Zr2STe3 (P-3m1)

Zr2STe3 was derived from Mo2STe3 (P-3m1; itself made from MoTe2 by substitution) by replacing Mo by Zr.

Method
VASP relaxed the cell in rev-vdW-DF2, with PBE PAW potentials (S, Zr_sv, Te), a 450 eV cutoff, Gaussian smearing of 0.1 eV.

Computing times, on virtual CPUs of a shared server
Method | k-points | One run
rev-vdW-DF2 (VASP) | 11×11×1 | not given
r2SCAN (GPAW) | 11×11×1 | 5.5 min on 6 CPUs
One run is the wall time to compute the 12-atom cell from scratch, at fixed geometry with those k-points, plus any analysis of its bands, orbitals and charges, which differs between methods.

The formation energy's elemental references include the S8 molecule.

Properties
Method | Formation energy (eV/atom) | Volume per atom (Å³)
rev-vdW-DF2 | −0.966 | 28.09

It has no band gap in rev-vdW-DF2.

Structure
The crystal is trigonal, P-3m1 (No. 164), with a = 3.821 Å, c = 26.652 Å. Its sites are S 2d (2/3, 1/3, 0.3151); Zr 2d (2/3, 1/3, 0.1320), 2d (1/3, 2/3, 0.3652); Te 2d (1/3, 2/3, 0.0613), 2d (1/3, 2/3, 0.2028), 2d (2/3, 1/3, 0.4398).